Relaxed structures: SrCaAg

One point defect at a time was put into SrCaAg: Ca vacancy; Sr vacancy. The perfect cell has 27 atoms. Its lattice was held, and the atoms relaxed.

SrCaAg (I4mm), relaxed in PBEsol (VASP):
{"group": "I4mm", "cell": {"a": 3.793, "c": 13.527}, "sites": [["Ag", "2a", 0, 0, 0.353], ["Ca", "2a", 0, 0, 0.7301], ["Sr", "2a", 0, 0, 0.9988]]}

A neutral Ca vacancy in SrCaAg (I4mm), 27-atom cell, relaxed in r2SCAN (VASP):
{"group": "I4mm", "cell": {"a": 11.536, "c": 13.829}, "sites": [["Ag", "2a", 0, 0, 0.965], ["Ag", "8c", 0.1904, 0.1904, 0.478], ["Ag", "8d", 0, 0.3322, 0.9685], ["Ca", "8c", 0.1597, 0.1597, 0.0958], ["Ca", "8d", 0, 0.3394, 0.5974], ["Sr", "2a", 0, 0, 0.5393], ["Sr", "8c", 0.1632, 0.1632, 0.8193], ["Sr", "8d", 0, 0.316, 0.3302]]}

A neutral Ca vacancy in SrCaAg (I4mm), 27-atom cell, relaxed in PBEsol (VASP):
{"group": "I4mm", "cell": {"a": 11.38, "c": 13.527}, "sites": [["Ag", "2a", 0, 0, 0.9643], ["Ag", "8c", 0.1917, 0.1917, 0.478], ["Ag", "8d", 0, 0.3312, 0.9687], ["Ca", "8c", 0.1588, 0.1588, 0.0977], ["Ca", "8d", 0, 0.3394, 0.598], ["Sr", "2a", 0, 0, 0.5363], ["Sr", "8c", 0.163, 0.163, 0.8177], ["Sr", "8d", 0, 0.3166, 0.33]]}

A neutral Sr vacancy in SrCaAg (I4mm), 27-atom cell, relaxed in r2SCAN (VASP):
{"group": "I4mm", "cell": {"a": 11.536, "c": 13.829}, "sites": [["Ag", "2a", 0, 0, 0.6405], ["Ag", "8c", 0.1835, 0.1835, 0.1577], ["Ag", "8d", 0, 0.3359, 0.6438], ["Ca", "2a", 0, 0, 0.2257], ["Ca", "8c", 0.1611, 0.1611, 0.7689], ["Ca", "8d", 0, 0.3376, 0.2749], ["Sr", "8c", 0.164, 0.164, 0.4965], ["Sr", "8d", 0, 0.3123, 0.0072]]}

A neutral Sr vacancy in SrCaAg (I4mm), 27-atom cell, relaxed in PBEsol (VASP):
{"group": "I4mm", "cell": {"a": 11.38, "c": 13.527}, "sites": [["Ag", "2a", 0, 0, 0.6398], ["Ag", "8c", 0.1848, 0.1848, 0.1576], ["Ag", "8d", 0, 0.3351, 0.644], ["Ca", "2a", 0, 0, 0.2223], ["Ca", "8c", 0.1602, 0.1602, 0.7707], ["Ca", "8d", 0, 0.3376, 0.2757], ["Sr", "8c", 0.164, 0.164, 0.4952], ["Sr", "8d", 0, 0.3128, 0.0069]]}
